Relaxed structures: HfAgZn

In HfAgZn, every Hf atom was replaced by Ti or Zr. Each began in the structure of HfAgZn, and the atoms and the lattice relaxed within its symmetry.

HfAgZn (P-6m2), relaxed in r2SCAN (our DFT code):
{"group": "P-6m2", "cell": {"a": 4.557, "c": 2.904}, "sites": [["Ag", "1d", "1/3", "2/3", 0.5], ["Hf", "1a", 0, 0, 0], ["Zn", "1f", "2/3", "1/3", 0.5]]}

HfAgZn (P-6m2), relaxed in r2SCAN-L (VASP):
{"group": "P-6m2", "cell": {"a": 4.574, "c": 2.912}, "sites": [["Ag", "1d", "1/3", "2/3", 0.5], ["Hf", "1a", 0, 0, 0], ["Zn", "1f", "2/3", "1/3", 0.5]]}

HfAgZn (P-6m2), relaxed in LAK (VASP):
{"group": "P-6m2", "cell": {"a": 4.636, "c": 2.992}, "sites": [["Ag", "1d", "1/3", "2/3", 0.5], ["Hf", "1a", 0, 0, 0], ["Zn", "1f", "2/3", "1/3", 0.5]]}

HfAgZn (P-6m2), relaxed in HSE06 (our DFT code):
{"group": "P-6m2", "cell": {"a": 4.619, "c": 2.899}, "sites": [["Ag", "1d", "1/3", "2/3", 0.5], ["Hf", "1a", 0, 0, 0], ["Zn", "1f", "2/3", "1/3", 0.5]]}

TiAgZn (P-6m2), relaxed in PBEsol (our DFT code):
{"group": "P-6m2", "cell": {"a": 4.456, "c": 2.697}, "sites": [["Ag", "1d", "1/3", "2/3", 0.5], ["Ti", "1a", 0, 0, 0], ["Zn", "1f", "2/3", "1/3", 0.5]]}

TiAgZn (P-6m2), relaxed in LDA (GPAW):
{"group": "P-6m2", "cell": {"a": 4.399, "c": 2.662}, "sites": [["Ag", "1d", "1/3", "2/3", 0.5], ["Ti", "1a", 0, 0, 0], ["Zn", "1f", "2/3", "1/3", 0.5]]}

TiAgZn (P-6m2), relaxed in r2SCAN-L (VASP):
{"group": "P-6m2", "cell": {"a": 4.514, "c": 2.741}, "sites": [["Ag", "1d", "1/3", "2/3", 0.5], ["Ti", "1a", 0, 0, 0], ["Zn", "1f", "2/3", "1/3", 0.5]]}

TiAgZn (P-6m2), relaxed in LAK (VASP):
{"group": "P-6m2", "cell": {"a": 4.587, "c": 2.789}, "sites": [["Ag", "1d", "1/3", "2/3", 0.5], ["Ti", "1a", 0, 0, 0], ["Zn", "1f", "2/3", "1/3", 0.5]]}

TiAgZn (P-6m2), relaxed in HSE06 (our DFT code):
{"group": "P-6m2", "cell": {"a": 4.549, "c": 2.694}, "sites": [["Ag", "1d", "1/3", "2/3", 0.5], ["Ti", "1a", 0, 0, 0], ["Zn", "1f", "2/3", "1/3", 0.5]]}

ZrAgZn (P-6m2), relaxed in PBEsol (our DFT code):
{"group": "P-6m2", "cell": {"a": 4.565, "c": 2.857}, "sites": [["Ag", "1d", "1/3", "2/3", 0.5], ["Zn", "1f", "2/3", "1/3", 0.5], ["Zr", "1a", 0, 0, 0]]}

ZrAgZn (P-6m2), relaxed in LDA (GPAW):
{"group": "P-6m2", "cell": {"a": 4.505, "c": 2.826}, "sites": [["Ag", "1d", "1/3", "2/3", 0.5], ["Zn", "1f", "2/3", "1/3", 0.5], ["Zr", "1a", 0, 0, 0]]}

ZrAgZn (P-6m2), relaxed in LAK (VASP):
{"group": "P-6m2", "cell": {"a": 4.712, "c": 2.963}, "sites": [["Ag", "1d", "1/3", "2/3", 0.5], ["Zn", "1f", "2/3", "1/3", 0.5], ["Zr", "1a", 0, 0, 0]]}

ZrAgZn (P-6m2), relaxed in HSE06 (our DFT code):
{"group": "P-6m2", "cell": {"a": 4.647, "c": 2.887}, "sites": [["Ag", "1d", "1/3", "2/3", 0.5], ["Zn", "1f", "2/3", "1/3", 0.5], ["Zr", "1a", 0, 0, 0]]}

TiAgZn (P-6m2), held on the lattice of HfAgZn, relaxed in r2SCAN (our DFT code):
{"group": "P-6m2", "cell": {"a": 4.556, "c": 2.905}, "sites": [["Ag", "1d", "1/3", "2/3", 0.5], ["Ti", "1a", 0, 0, 0], ["Zn", "1f", "2/3", "1/3", 0.5]]}

TiAgZn (P-6m2), held on the lattice of HfAgZn, relaxed in PBEsol (our DFT code):
{"group": "P-6m2", "cell": {"a": 4.525, "c": 2.874}, "sites": [["Ag", "1d", "1/3", "2/3", 0.5], ["Ti", "1a", 0, 0, 0], ["Zn", "1f", "2/3", "1/3", 0.5]]}

TiAgZn (P-6m2), held on the lattice of HfAgZn, relaxed in LDA (GPAW):
{"group": "P-6m2", "cell": {"a": 4.467, "c": 2.841}, "sites": [["Ag", "1d", "1/3", "2/3", 0.5], ["Ti", "1a", 0, 0, 0], ["Zn", "1f", "2/3", "1/3", 0.5]]}

TiAgZn (P-6m2), held on the lattice of HfAgZn, relaxed in r2SCAN-L (VASP):
{"group": "P-6m2", "cell": {"a": 4.574, "c": 2.911}, "sites": [["Ag", "1d", "1/3", "2/3", 0.5], ["Ti", "1a", 0, 0, 0], ["Zn", "1f", "2/3", "1/3", 0.5]]}

TiAgZn (P-6m2), held on the lattice of HfAgZn, relaxed in LAK (VASP):
{"group": "P-6m2", "cell": {"a": 4.637, "c": 2.991}, "sites": [["Ag", "1d", "1/3", "2/3", 0.5], ["Ti", "1a", 0, 0, 0], ["Zn", "1f", "2/3", "1/3", 0.5]]}

TiAgZn (P-6m2), held on the lattice of HfAgZn, relaxed in HSE06 (our DFT code):
{"group": "P-6m2", "cell": {"a": 4.619, "c": 2.898}, "sites": [["Ag", "1d", "1/3", "2/3", 0.5], ["Ti", "1a", 0, 0, 0], ["Zn", "1f", "2/3", "1/3", 0.5]]}
